Relaxed structures: Mg2Ag

Films of Mg2Ag with (001) faces were cut to different thicknesses. Each has the bulk's composition, and bare surfaces. The in-plane lattice was held at the bulk's, and all atoms relaxed.

The (001) surface of Mg2Ag (I4/mmm), 5.0 Å film, relaxed in PBEsol (VASP):
3
Lattice="3.3224 0 0 0 3.3224 0 0 0 16.0764" pbc="T T F"
Mg 1.661 1.661 6.484
Ag 0 0 8.038
Mg 1.661 1.661 9.592

The (001) surface of Mg2Ag (I4/mmm), 10.1 Å film, relaxed in PBEsol (VASP):
6
Lattice="3.3224 0 0 0 3.3224 0 0 0 21.119" pbc="T T F"
Mg 1.661 1.661 6.393
Ag 0 0 7.912
Mg 1.661 1.661 9.511
Mg 0 0 11.608
Ag 1.661 1.661 13.206
Mg 0 0 14.726

The (001) surface of Mg2Ag (I4/mmm), 15.1 Å film, relaxed in PBEsol (VASP):
9
Lattice="3.3224 0 0 0 3.3224 0 0 0 26.1616" pbc="T T F"
Mg 1.661 1.661 6.314
Ag 0 0 7.834
Mg 1.661 1.661 9.438
Mg 0 0 11.506
Ag 1.661 1.661 13.081
Mg 0 0 14.656
Mg 1.661 1.661 16.724
Ag 0 0 18.328
Mg 1.661 1.661 19.848

The (001) surface of Mg2Ag (I4/mmm), 20.2 Å film, relaxed in PBEsol (VASP):
12
Lattice="3.3224 0 0 0 3.3224 0 0 0 31.2042" pbc="T T F"
Mg 1.661 1.661 6.262
Ag 0 0 7.776
Mg 1.661 1.661 9.367
Mg 0 0 11.429
Ag 1.661 1.661 12.995
Mg 0 0 14.571
Mg 1.661 1.661 16.633
Ag 0 0 18.21
Mg 1.661 1.661 19.775
Mg 0 0 21.837
Ag 1.661 1.661 23.428
Mg 0 0 24.943
